EuMg5Ga2 (Immm)

EuMg5Ga2 was modelled from BaMg5Ga2 (Immm) by replacing Ba by Eu.

Method
The geometry is from PBEsol (VASP, 520 eV cutoff) under symmetry constraints. Values from the machine-learned potential SevenNet-0 follow a separate relaxation.

Computing times, on virtual CPUs of a shared Intel Xeon server
Method | k-points | One run
PBEsol (VASP) | 9×9×9 | 9.3 min on 16 CPUs
SevenNet-0 | n/a | under 1 s on 1 CPU
One run is the wall time to compute the 8-atom cell from scratch, at fixed geometry with those k-points, plus any analysis of its bands, orbitals and charges, which differs between methods.

PBEsol: Without U the 4f levels lie too near the Fermi level. The density of states is a broadened average over interpolated bands, and can be 20% or more from the value at the Fermi level itself. The spins were started parallel, and another order may lie lower.

Structure
The crystal is orthorhombic (Immm). Its primitive cell in extended XYZ format, in Å:
8
Lattice="-2.1661 4.1051 5.1055 2.1661 -4.1051 5.1055 2.1661 4.1051 -5.1055" pbc="T T T"
Mg 0 4.105 0
Mg 0 1.502 3.507
Mg 2.166 2.604 1.599
Mg 2.166 2.604 -1.599
Mg 0 1.502 6.704
Ga 2.166 0 2.349
Ga 0 4.105 2.757
Eu 0 0 0

Properties
Property | Method and value
Formation energy (eV/atom) | PBEsol gives −0.227, SevenNet-0 gives −0.212
Spin moment per atom (μB) | PBEsol gives 0.87
Volume per atom (Å³) | PBEsol gives 22.70, SevenNet-0 gives 23.65
Bulk modulus (GPa) | SevenNet-0 gives 35
Density of states at E_F (states/eV per atom) | PBEsol gives 0.83

It has no band gap in PBEsol, and the states at the Fermi level are mainly Eu f.

Stability
At 0 K, SevenNet-0 finds no imaginary vibration in a supercell of 64 atoms.